Relaxed structures: ZrNi4Zn

One point defect at a time was put into ZrNi4Zn: Zr-on-Zn antisite; Zr vacancy. The perfect cell has 24 atoms. Its lattice was held, and the atoms relaxed.

A neutral Zr-on-Zn antisite in ZrNi4Zn (F-43m), 24-atom cell, relaxed in PBEsol (VASP):
{"group": "P-43m", "cell": {"a": 6.683}, "sites": [["Ni", "4e", 0.1268, 0.1268, 0.1268], ["Ni", "12i", 0.1263, 0.3752, 0.3752], ["Zn", "3d", 0, 0, 0.5], ["Zr", "1b", 0.5, 0.5, 0.5], ["Zr", "4e", 0.2408, 0.2408, 0.7592]]}

A neutral Zr vacancy in ZrNi4Zn (F-43m), 24-atom cell, relaxed in PBEsol (VASP):
{"group": "P-43m", "cell": {"a": 6.683}, "sites": [["Ni", "4e", 0.3765, 0.3765, 0.3765], ["Ni", "12i", 0.1261, 0.1261, 0.3783], ["Zn", "4e", 0.2215, 0.2215, 0.7785], ["Zr", "3c", 0, 0.5, 0.5]]}
